Relaxed structures from a DFT study of Ti on B's site in BN (P63/mmc)

They can include metastable forms and reference structures, such as a clean host or a free molecule. Learned potentials proposed many of the starting structures, and made any amorphous part.

A periodic cell (B47N48Ti, charge -3, net moment 2 μB), relaxed in DD-RSH-CAM:
96
Lattice="3.7508 -6.4965 6.5286 -7.5016 0 6.5286 -5.001 -8.662 0" pbc="T T T"
B -3.786 -5.039 1.398
N -2.506 -5.779 1.508
B -1.277 -0.656 1.502
B -3.724 -9.385 1.626
B -2.487 -7.245 1.593
B -1.268 -5.056 1.595
N -1.252 -3.607 1.635
B -0.006 -2.863 1.625
N 0 -1.432 1.567
N -3.664 -7.989 1.718
N -3.756 -3.594 1.65
B -2.507 -2.876 1.682
N -2.517 -1.443 1.688
Ti -5.318 -7.04 2.295
B -6.292 -7.986 4.258
N -4.986 -7.213 4.499
B -4.98 -5.763 4.601
N -6.255 -9.413 4.729
B -3.742 -7.944 4.701
N -7.521 -7.213 4.711
N -6.251 -5.052 4.744
B -7.492 -10.104 4.819
B -5.017 -10.11 4.807
N -8.754 -9.382 4.839
N -3.751 -9.383 4.805
B -8.755 -7.921 4.844
B -7.506 -5.792 4.791
N -3.731 -5.046 4.827
B -6.25 -3.617 4.836
N -5 -11.554 4.908
N -2.494 -7.219 4.851
B -2.489 -5.771 4.857
N -1.243 -5.054 4.918
B -3.743 -3.61 4.86
B -1.243 -3.61 4.9
N -4.998 -2.888 4.861
N -2.497 -2.892 4.893
B -5.004 -1.434 4.901
B -2.508 -10.122 4.98
N -1.249 -9.384 4.997
B -1.239 -7.943 4.953
N 0.008 -7.219 5.025
B 0.025 -5.763 5.03
B -3.742 -12.279 5.058
N -2.515 -11.537 5.153
N 1.242 -5.045 5.168
B -1.231 -12.27 5.603
B 2.513 -5.794 5.657
N -2.66 -14.539 7.298
N -1.247 -12.071 7.317
B -3.777 -13.781 7.838
B -2.487 -11.482 7.759
N -3.709 -12.295 7.955
B -4.968 -11.574 8.134
N -9.973 -10.136 8.149
N -2.513 -10.076 8.089
N -8.714 -7.955 8.125
B -7.487 -7.227 8.145
N -0.029 -5.788 8.134
N -6.231 -12.283 8.192
B -7.484 -11.564 8.201
N -7.482 -10.123 8.183
N -4.987 -10.125 8.171
B -8.735 -9.398 8.156
B -6.237 -9.4 8.179
B -3.752 -9.377 8.174
B -1.251 -9.375 8.159
N -6.237 -7.954 8.187
N -3.759 -7.937 8.224
N -1.266 -7.939 8.225
B -5.004 -7.217 8.216
B -2.508 -7.219 8.235
B -0.009 -7.228 8.192
N -7.503 -5.78 8.161
N -5.007 -5.777 8.209
N -2.51 -5.78 8.242
B -6.259 -5.05 8.194
B -3.755 -5.06 8.233
B -1.253 -5.067 8.205
N -6.251 -3.61 8.184
N -3.736 -3.623 8.202
B -4.989 -2.902 8.182
N -4.996 -11.547 11.426
N -3.744 -9.389 11.431
N -6.252 -13.708 11.512
B -6.256 -12.264 11.538
B -4.995 -10.109 11.45
N -6.244 -9.387 11.473
N -2.498 -7.22 11.525
B -7.53 -14.415 11.629
B -7.492 -10.12 11.554
B -6.226 -7.94 11.569
B -3.755 -7.938 11.556
N -7.479 -11.537 11.666
N -4.992 -7.245 11.682
N -8.73 -13.724 11.817

A periodic cell (B47N48Ti, charge -2, net moment 3 μB), relaxed in DD-RSH-CAM:
96
Lattice="3.7508 -6.4965 6.5286 -7.5016 0 6.5286 -5.001 -8.662 0" pbc="T T T"
N -4.983 -5.64 1.512
B -1.264 -0.733 1.608
N -2.477 -5.794 1.704
B -1.238 -5.073 1.678
B -3.749 -5.032 1.679
N -1.229 -3.626 1.683
B -2.484 -2.895 1.738
B 0.02 -2.893 1.669
N -2.504 -1.472 1.733
N 0.025 -1.462 1.674
B -3.689 -9.409 1.778
B -2.449 -7.267 1.802
N -3.727 -3.588 1.762
N -3.612 -8.025 1.891
B -8.758 -7.932 4.826
B -7.501 -5.778 4.847
N 1.228 -5.049 4.847
B -5.015 -1.451 4.844
B -3.764 -12.268 4.862
N -5.017 -11.546 4.882
N -2.524 -11.541 4.856
B -7.514 -10.103 4.881
B -5.012 -10.103 4.884
B -2.513 -10.111 4.884
N -8.76 -9.385 4.866
N -6.261 -9.383 4.885
N -3.762 -9.384 4.898
N -1.256 -9.387 4.897
B -6.254 -7.939 4.866
B -3.758 -7.942 4.876
B -1.254 -7.946 4.905
N -7.5 -7.219 4.851
N -5.005 -7.22 4.898
N -2.505 -7.221 4.914
N -0.006 -7.222 4.897
B -5.004 -5.782 4.88
B -2.506 -5.78 4.905
B -0.006 -5.774 4.887
N -6.251 -5.059 4.877
N -3.755 -5.058 4.903
N -1.261 -5.052 4.904
B -6.254 -3.619 4.863
B -3.758 -3.615 4.891
B -1.261 -3.608 4.895
N -5.005 -2.898 4.877
N -2.511 -2.888 4.901
Ti -1.009 -13.785 6.959
N -2.606 -14.526 7.91
B -3.75 -13.754 8.06
N -6.233 -12.288 8.147
N -3.739 -12.282 8.084
B -4.971 -11.571 8.133
B -2.475 -11.53 8.111
B -7.473 -11.571 8.161
N -9.947 -10.158 8.247
N -7.466 -10.13 8.169
N -4.98 -10.118 8.154
N -2.502 -10.078 8.217
B -8.712 -9.411 8.23
B -6.222 -9.403 8.161
B -3.738 -9.38 8.182
B -1.238 -9.384 8.244
N -6.217 -7.957 8.16
N -3.74 -7.94 8.173
N -1.247 -7.944 8.221
B -7.461 -7.237 8.197
B -4.981 -7.226 8.16
B -2.489 -7.226 8.192
B 0.006 -7.231 8.225
N -7.476 -5.792 8.185
N -4.987 -5.787 8.153
N -2.495 -5.788 8.169
N -0.02 -5.792 8.194
B -6.235 -5.064 8.173
B -3.735 -5.071 8.164
B -1.245 -5.07 8.181
N -6.227 -3.627 8.183
N -3.721 -3.635 8.156
B -4.967 -2.918 8.194
N -8.681 -7.967 8.26
N -8.776 -13.717 11.238
N -6.236 -13.704 11.312
B -6.246 -12.271 11.33
B -3.752 -7.955 11.343
N -2.506 -7.249 11.324
B -7.507 -14.441 11.425
B -8.764 -12.28 11.416
N -7.494 -11.547 11.354
N -4.995 -11.549 11.361
B -7.504 -10.117 11.396
B -5.003 -10.111 11.379
N -6.253 -9.389 11.395
N -3.753 -9.398 11.375
B -6.25 -7.945 11.397
N -5.007 -7.236 11.35
B -5.01 -5.776 11.368

A periodic cell (B47N48Ti, charge -2, net moment 1 μB), relaxed in HSE06:
96
Lattice="3.7508 -6.4965 6.5286 -7.5016 0 6.5286 -5.001 -8.662 0" pbc="T T T"
Ti -4.758 -7.359 0.538
B -3.741 -5.029 1.633
B -1.266 -0.747 1.63
N -2.481 -5.792 1.699
B -1.237 -5.075 1.662
N -3.726 -3.591 1.745
N -1.227 -3.626 1.666
B -2.481 -2.899 1.734
B 0.022 -2.89 1.659
N -2.505 -1.477 1.74
N 0.026 -1.456 1.692
B -3.69 -9.395 1.817
B -2.46 -7.265 1.824
N -3.629 -8.011 2.038
N -2.52 -11.543 4.841
B -8.762 -7.927 4.826
N -7.496 -7.217 4.821
B -7.503 -5.778 4.817
N -6.252 -5.06 4.849
N 1.23 -5.05 4.839
B -6.256 -3.618 4.833
N -5.004 -2.902 4.846
B -5.022 -1.45 4.841
B -3.766 -12.269 4.854
N -5.016 -11.546 4.884
B -7.52 -10.1 4.883
B -5.013 -10.101 4.887
B -2.511 -10.106 4.884
N -8.761 -9.384 4.877
N -6.261 -9.384 4.882
N -3.76 -9.385 4.908
N -1.257 -9.385 4.899
B -6.254 -7.938 4.853
B -3.759 -7.941 4.876
B -1.256 -7.942 4.912
N -5.005 -7.219 4.894
N -2.505 -7.22 4.923
N -0.006 -7.22 4.902
B -5.006 -5.781 4.868
B -2.507 -5.779 4.905
B -0.009 -5.775 4.885
N -3.754 -5.059 4.892
N -1.26 -5.052 4.902
B -3.76 -3.615 4.876
B -1.263 -3.608 4.894
N -2.51 -2.888 4.896
N -2.608 -14.535 7.93
N -1.222 -12.13 7.928
B -3.755 -13.755 8.068
N -6.23 -12.286 8.143
N -3.73 -12.286 8.062
B -4.968 -11.572 8.121
B -2.471 -11.528 8.066
N -4.979 -10.121 8.137
B -6.222 -9.401 8.143
N -6.22 -7.956 8.141
N -4.985 -5.787 8.149
N -3.722 -3.632 8.149
B -7.472 -11.569 8.15
N -9.952 -10.149 8.236
N -7.465 -10.128 8.152
N -2.497 -10.082 8.201
B -8.714 -9.408 8.213
B -3.737 -9.383 8.173
B -1.235 -9.383 8.232
N -8.691 -7.966 8.242
N -3.738 -7.943 8.167
N -1.246 -7.945 8.217
B -7.468 -7.236 8.174
B -4.98 -7.227 8.151
B -2.489 -7.225 8.198
B 0.005 -7.233 8.23
N -7.476 -5.79 8.17
N -2.494 -5.787 8.172
N -0.018 -5.794 8.202
B -6.234 -5.063 8.159
B -3.733 -5.07 8.162
B -1.245 -5.069 8.192
N -6.227 -3.624 8.168
B -4.968 -2.911 8.177
N -8.775 -13.707 11.348
N -6.23 -13.702 11.346
B -6.244 -12.287 11.329
N -4.997 -11.547 11.326
N -3.755 -9.398 11.339
B -3.739 -7.949 11.339
B -8.765 -12.275 11.38
N -7.503 -11.549 11.362
B -7.506 -10.117 11.397
B -5.004 -10.11 11.351
N -6.258 -9.387 11.388
B -6.249 -7.941 11.4
N -2.506 -7.255 11.352
N -5.007 -7.226 11.367
B -5.008 -5.77 11.38
B -7.489 -14.45 11.72

A periodic cell (B47N48Ti, charge -2, net moment 1 μB), relaxed in DD-RSH-CAM:
96
Lattice="3.7508 -6.4965 6.5286 -7.5016 0 6.5286 -5.001 -8.662 0" pbc="T T T"
Ti -4.745 -7.37 0.544
B -3.742 -5.027 1.641
B -1.27 -0.743 1.636
N -2.48 -5.798 1.707
B -1.241 -5.073 1.672
N -1.227 -3.624 1.679
B -2.485 -2.898 1.742
B 0.023 -2.888 1.668
N -2.507 -1.478 1.747
N 0.026 -1.454 1.701
B -3.683 -9.398 1.826
B -2.457 -7.274 1.833
N -3.727 -3.589 1.752
N -3.617 -8.021 2.048
B -3.765 -12.268 4.842
N -2.518 -11.542 4.822
B -8.763 -7.927 4.814
N -7.496 -7.217 4.825
B -7.501 -5.778 4.822
N 1.229 -5.049 4.82
B -6.255 -3.618 4.836
N -5.004 -2.902 4.846
B -5.024 -1.449 4.827
N -5.015 -11.548 4.879
B -7.519 -10.1 4.88
B -5.013 -10.103 4.884
B -2.513 -10.105 4.872
N -8.76 -9.385 4.866
N -6.26 -9.384 4.882
N -3.761 -9.385 4.903
N -1.257 -9.386 4.887
B -6.254 -7.938 4.857
B -3.758 -7.941 4.877
B -1.256 -7.944 4.903
N -5.004 -7.221 4.898
N -2.504 -7.22 4.917
N -0.007 -7.22 4.89
B -5.005 -5.783 4.873
B -2.507 -5.779 4.902
B -0.01 -5.775 4.873
N -6.25 -5.059 4.853
N -3.754 -5.059 4.893
N -1.26 -5.053 4.897
B -3.76 -3.616 4.875
B -1.263 -3.608 4.89
N -2.51 -2.889 4.892
N -2.615 -14.535 7.936
N -1.222 -12.122 7.937
B -3.759 -13.758 8.071
N -6.23 -12.286 8.147
N -3.731 -12.285 8.067
B -4.968 -11.571 8.127
B -2.469 -11.525 8.072
N -4.978 -10.119 8.145
B -7.471 -11.57 8.156
N -9.948 -10.152 8.244
N -7.464 -10.129 8.159
N -2.498 -10.079 8.206
B -8.711 -9.408 8.22
B -6.22 -9.402 8.152
B -3.736 -9.38 8.18
B -1.237 -9.38 8.238
N -8.686 -7.965 8.25
N -6.219 -7.957 8.15
N -3.741 -7.94 8.174
N -1.246 -7.942 8.223
B -7.465 -7.238 8.182
B -4.981 -7.226 8.158
B -2.49 -7.225 8.206
B 0.005 -7.232 8.233
N -7.479 -5.791 8.178
N -4.984 -5.786 8.156
N -2.497 -5.788 8.176
N -0.023 -5.792 8.202
B -6.235 -5.065 8.167
B -3.733 -5.068 8.168
B -1.249 -5.07 8.197
N -6.227 -3.627 8.176
N -3.723 -3.631 8.156
B -4.968 -2.911 8.183
N -8.781 -13.705 11.342
N -6.227 -13.7 11.32
B -8.769 -12.274 11.35
B -6.244 -12.288 11.316
N -7.508 -11.55 11.347
N -4.996 -11.548 11.329
N -3.756 -9.399 11.34
B -3.737 -7.949 11.326
N -2.506 -7.256 11.325
B -7.506 -10.115 11.388
B -5.004 -10.112 11.352
N -6.258 -9.385 11.384
B -6.25 -7.94 11.391
N -5.007 -7.222 11.352
B -5.013 -5.768 11.352
B -7.486 -14.45 11.726
